Relaxed structures: InAlSb2

A uniaxial stress strained InAlSb2 along [001]. Positive strain is tensile. Indices refer to the conventional cell of the ordered crystal (Cm). On the hexagonal axes of the simpler crystal in which Al and In aren't told apart, [001] is of the type <10-11>. The atoms and the rest of the lattice relaxed, so that the only stress is the imposed one.

InAlSb2 (Cm), relaxed in PBEsol (VASP):
{"group": "Cm", "cell": {"a": 16.628, "b": 4.473, "c": 10.671, "beta": 105.85}, "sites": [["Al", "2a", 0.0524, 0, 0.6128], ["Al", "2a", 0.3907, 0, 0.2771], ["Al", "2a", 0.4459, 0, 0.888], ["In", "2a", 0.1071, 0, 0.2248], ["In", "2a", 0.2237, 0.5, 0.9432], ["In", "2a", 0.2791, 0.5, 0.5558], ["Sb", "2a", 0.0931, 0.5, 0.064], ["Sb", "2a", 0.1456, 0.5, 0.6726], ["Sb", "2a", 0.2681, 0, 0.3953], ["Sb", "2a", 0.3282, 0, 0.0172], ["Sb", "2a", 0.4353, 0.5, 0.7446], ["Sb", "2a", 0.4807, 0.5, 0.3548]]}

InAlSb2 (Cm), -2% uniaxial strain along [001], relaxed in PBEsol (VASP):
{"group": "Cm", "cell": {"a": 16.736, "b": 4.494, "c": 10.458, "beta": 105.53}, "sites": [["Al", "2a", 0.0529, 0, 0.6131], ["Al", "2a", 0.3907, 0, 0.2773], ["Al", "2a", 0.4466, 0, 0.889], ["In", "2a", 0.1077, 0, 0.2261], ["In", "2a", 0.224, 0.5, 0.9434], ["In", "2a", 0.2798, 0.5, 0.5572], ["Sb", "2a", 0.0934, 0.5, 0.0647], ["Sb", "2a", 0.1446, 0.5, 0.6702], ["Sb", "2a", 0.2681, 0, 0.3958], ["Sb", "2a", 0.327, 0, 0.0149], ["Sb", "2a", 0.4357, 0.5, 0.7454], ["Sb", "2a", 0.4795, 0.5, 0.3531]]}

InAlSb2 (Cm), -1% uniaxial strain along [001], relaxed in PBEsol (VASP):
{"group": "Cm", "cell": {"a": 16.682, "b": 4.483, "c": 10.564, "beta": 105.68}, "sites": [["Al", "2a", 0.0527, 0, 0.613], ["Al", "2a", 0.3907, 0, 0.2772], ["Al", "2a", 0.4462, 0, 0.8884], ["In", "2a", 0.1074, 0, 0.2254], ["In", "2a", 0.2238, 0.5, 0.9433], ["In", "2a", 0.2794, 0.5, 0.5564], ["Sb", "2a", 0.0932, 0.5, 0.0643], ["Sb", "2a", 0.1451, 0.5, 0.6715], ["Sb", "2a", 0.2681, 0, 0.3955], ["Sb", "2a", 0.3276, 0, 0.0162], ["Sb", "2a", 0.4354, 0.5, 0.7449], ["Sb", "2a", 0.4801, 0.5, 0.354]]}

InAlSb2 (Cm), +1% uniaxial strain along [001], relaxed in PBEsol (VASP):
{"group": "Cm", "cell": {"a": 16.576, "b": 4.463, "c": 10.778, "beta": 106.03}, "sites": [["Al", "2a", 0.0522, 0, 0.6126], ["Al", "2a", 0.3906, 0, 0.2769], ["Al", "2a", 0.4455, 0, 0.8877], ["In", "2a", 0.1069, 0, 0.2241], ["In", "2a", 0.2235, 0.5, 0.943], ["In", "2a", 0.2787, 0.5, 0.5552], ["Sb", "2a", 0.093, 0.5, 0.0638], ["Sb", "2a", 0.146, 0.5, 0.6737], ["Sb", "2a", 0.2682, 0, 0.3952], ["Sb", "2a", 0.3288, 0, 0.0182], ["Sb", "2a", 0.4352, 0.5, 0.7443], ["Sb", "2a", 0.4813, 0.5, 0.3555]]}

InAlSb2 (Cm), +2% uniaxial strain along [001], relaxed in PBEsol (VASP):
{"group": "Cm", "cell": {"a": 16.525, "b": 4.455, "c": 10.885, "beta": 106.23}, "sites": [["Al", "2a", 0.0519, 0, 0.6124], ["Al", "2a", 0.3905, 0, 0.2766], ["Al", "2a", 0.4453, 0, 0.8874], ["In", "2a", 0.1067, 0, 0.2236], ["In", "2a", 0.2233, 0.5, 0.9428], ["In", "2a", 0.2784, 0.5, 0.5547], ["Sb", "2a", 0.093, 0.5, 0.0637], ["Sb", "2a", 0.1464, 0.5, 0.6745], ["Sb", "2a", 0.2683, 0, 0.3952], ["Sb", "2a", 0.3293, 0, 0.019], ["Sb", "2a", 0.4351, 0.5, 0.7442], ["Sb", "2a", 0.4818, 0.5, 0.3561]]}

InAlSb2 (Cm), +2% uniaxial strain along [001], other dimensions held, relaxed in PBEsol (VASP):
{"group": "Cm", "cell": {"a": 16.653, "b": 4.473, "c": 10.885, "beta": 106.15}, "sites": [["Al", "2a", 0.052, 0, 0.6125], ["Al", "2a", 0.3905, 0, 0.277], ["Al", "2a", 0.4454, 0, 0.8877], ["In", "2a", 0.1068, 0, 0.2238], ["In", "2a", 0.2234, 0.5, 0.9431], ["In", "2a", 0.2785, 0.5, 0.5549], ["Sb", "2a", 0.0929, 0.5, 0.0635], ["Sb", "2a", 0.1463, 0.5, 0.6742], ["Sb", "2a", 0.2681, 0, 0.395], ["Sb", "2a", 0.3291, 0, 0.0187], ["Sb", "2a", 0.435, 0.5, 0.7439], ["Sb", "2a", 0.4817, 0.5, 0.3557]]}
